Relaxed structures: WTi3Si4

Biaxial strain was applied to WTi3Si4 in the (001) plane. Positive strain is tensile. Indices refer to the conventional cell of the ordered crystal (Pmm2). On the hexagonal axes of the simpler crystal in which Ti and W aren't told apart, (001) is of the type {10-10}. The atoms and the rest of the lattice relaxed, so that the only stress is the imposed one.

WTi3Si4 (Pmm2), relaxed in PBE (VASP):
{"group": "Pmm2", "cell": {"a": 3.011, "b": 8.155, "c": 4.86}, "sites": [["Si", "2g", 0, 0.2446, 0.6264], ["Si", "2h", 0.5, 0.2498, 0.1278], ["Ti", "1a", 0, 0, 0.9759], ["Ti", "1b", 0, 0.5, 0.9726], ["Ti", "1d", 0.5, 0.5, 0.4766], ["W", "1c", 0.5, 0, 0.4727]]}

WTi3Si4 (Pmm2), -1% biaxial strain in the (001) plane, relaxed in PBE (VASP):
{"group": "Pmm2", "cell": {"a": 2.981, "b": 8.074, "c": 4.915}, "sites": [["Si", "2g", 0, 0.2451, 0.6288], ["Si", "2h", 0.5, 0.2501, 0.1293], ["Ti", "1a", 0, 0, 0.9742], ["Ti", "1b", 0, 0.5, 0.9705], ["Ti", "1d", 0.5, 0.5, 0.4742], ["W", "1c", 0.5, 0, 0.471]]}

WTi3Si4 (Pmm2), -0.5% biaxial strain in the (001) plane, relaxed in PBE (VASP):
{"group": "Pmm2", "cell": {"a": 2.996, "b": 8.115, "c": 4.886}, "sites": [["Si", "2g", 0, 0.2448, 0.6276], ["Si", "2h", 0.5, 0.25, 0.1285], ["Ti", "1a", 0, 0, 0.9751], ["Ti", "1b", 0, 0.5, 0.9716], ["Ti", "1d", 0.5, 0.5, 0.4754], ["W", "1c", 0.5, 0, 0.4718]]}

WTi3Si4 (Pmm2), +0.5% biaxial strain in the (001) plane, relaxed in PBE (VASP):
{"group": "Pmm2", "cell": {"a": 3.026, "b": 8.197, "c": 4.837}, "sites": [["Si", "2g", 0, 0.2443, 0.6253], ["Si", "2h", 0.5, 0.2497, 0.1271], ["Ti", "1a", 0, 0, 0.9766], ["Ti", "1b", 0, 0.5, 0.9736], ["Ti", "1d", 0.5, 0.5, 0.4776], ["W", "1c", 0.5, 0, 0.4735]]}

WTi3Si4 (Pmm2), +1% biaxial strain in the (001) plane, relaxed in PBE (VASP):
{"group": "Pmm2", "cell": {"a": 3.041, "b": 8.237, "c": 4.816}, "sites": [["Si", "2g", 0, 0.2442, 0.6244], ["Si", "2h", 0.5, 0.2496, 0.1264], ["Ti", "1a", 0, 0, 0.9773], ["Ti", "1b", 0, 0.5, 0.9744], ["Ti", "1d", 0.5, 0.5, 0.4784], ["W", "1c", 0.5, 0, 0.4742]]}

WTi3Si4 (Pmm2), +1% biaxial strain in the (001) plane, other dimensions held, relaxed in PBE (VASP):
{"group": "Pmm2", "cell": {"a": 3.041, "b": 8.237, "c": 4.86}, "sites": [["Si", "2g", 0, 0.2438, 0.6251], ["Si", "2h", 0.5, 0.2496, 0.1279], ["Ti", "1a", 0, 0, 0.9764], ["Ti", "1b", 0, 0.5, 0.9731], ["Ti", "1d", 0.5, 0.5, 0.4774], ["W", "1c", 0.5, 0, 0.4732]]}
